Relaxed structures: AlAs

The amount of Cu in AlAs was varied, by putting it in place of one Al atom in cells of 36, 24 and 12 atoms. In each cell the atoms and the lattice relaxed.

AlAs (P63/mmc), relaxed in MS2 (GPAW):
{"group": "P6_3/mmc", "cell": {"a": 3.751, "c": 5.889}, "sites": [["Al", "2a", 0, 0, 0], ["As", "2c", "1/3", "2/3", 0.25]]}

Cu substituting for Al in AlAs (P63/mmc), 5.56% Cu, relaxed in r2SCAN (VASP):
{"group": "R-3m", "cell": {"a": 11.27, "c": 17.665}, "sites": [["Al", "3b", 0, 0, 0.5], ["Al", "6c", 0, 0, 0.1611], ["Al", "6c", 0, 0, 0.3321], ["Al", "18f", 0, 0.3338, 0], ["Al", "18g", 0, 0.3319, 0.5], ["As", "18h", 0.1105, 0.5552, 0.5843], ["As", "18h", 0.1106, 0.2212, 0.2493], ["As", "18h", 0.1108, 0.2217, 0.5835], ["Cu", "3a", 0, 0, 0]]}

Cu substituting for Al in AlAs (P63/mmc), 5.56% Cu, relaxed in PBEsol (Quantum ESPRESSO):
{"group": "R-3m", "cell": {"a": 11.23, "c": 17.761}, "sites": [["Al", "3b", 0, 0, 0.5], ["Al", "6c", 0, 0, 0.1615], ["Al", "6c", 0, 0, 0.3329], ["Al", "18f", 0, 0.3344, 0], ["Al", "18g", 0, 0.3332, 0.5], ["As", "18h", 0.1102, 0.2204, 0.2493], ["As", "18h", 0.1109, 0.2218, 0.9187], ["As", "18h", 0.111, 0.222, 0.5832], ["Cu", "3a", 0, 0, 0]]}

Cu substituting for Al in AlAs (P63/mmc), 8.33% Cu, relaxed in r2SCAN (VASP):
{"group": "P-31m", "cell": {"a": 6.518, "c": 11.717}, "sites": [["Al", "1b", 0, 0, 0.5], ["Al", "2c", "1/3", "2/3", 0], ["Al", "2d", "1/3", "2/3", 0.5], ["Al", "2e", 0, 0, 0.2426], ["Al", "4h", "1/3", "2/3", 0.2494], ["As", "6k", 0, 0.3321, 0.6257], ["As", "6k", 0, 0.3329, 0.1235], ["Cu", "1a", 0, 0, 0]]}

Cu substituting for Al in AlAs (P63/mmc), 8.33% Cu, relaxed in PBEsol (Quantum ESPRESSO):
{"group": "P-31m", "cell": {"a": 6.482, "c": 11.815}, "sites": [["Al", "1b", 0, 0, 0.5], ["Al", "2c", "1/3", "2/3", 0], ["Al", "2d", "1/3", "2/3", 0.5], ["Al", "2e", 0, 0, 0.2452], ["Al", "4h", "1/3", "2/3", 0.2489], ["As", "6k", 0, 0.3302, 0.1217], ["As", "6k", 0, 0.3328, 0.6262], ["Cu", "1a", 0, 0, 0]]}

Cu substituting for Al in AlAs (P63/mmc), 16.7% Cu, relaxed in r2SCAN (VASP):
{"group": "P-31m", "cell": {"a": 6.546, "c": 5.757}, "sites": [["Al", "1b", 0, 0, 0.5], ["Al", "2c", "1/3", "2/3", 0], ["Al", "2d", "1/3", "2/3", 0.5], ["As", "6k", 0, 0.3315, 0.2489], ["Cu", "1a", 0, 0, 0]]}

Cu substituting for Al in AlAs (P63/mmc), 16.7% Cu, relaxed in PBEsol (Quantum ESPRESSO):
{"group": "P-31m", "cell": {"a": 6.511, "c": 5.797}, "sites": [["Al", "1b", 0, 0, 0.5], ["Al", "2c", "1/3", "2/3", 0], ["Al", "2d", "1/3", "2/3", 0.5], ["As", "6k", 0, 0.3296, 0.7533], ["Cu", "1a", 0, 0, 0]]}

Cu substituting for Al in AlAs (P63/mmc), 16.7% Cu, relaxed in MS2 (GPAW):
{"group": "P-31m", "cell": {"a": 6.515, "c": 5.753}, "sites": [["Al", "1b", 0, 0, 0.5], ["Al", "2c", "1/3", "2/3", 0], ["Al", "2d", "1/3", "2/3", 0.5], ["As", "6k", 0, 0.33, 0.2474], ["Cu", "1a", 0, 0, 0]]}
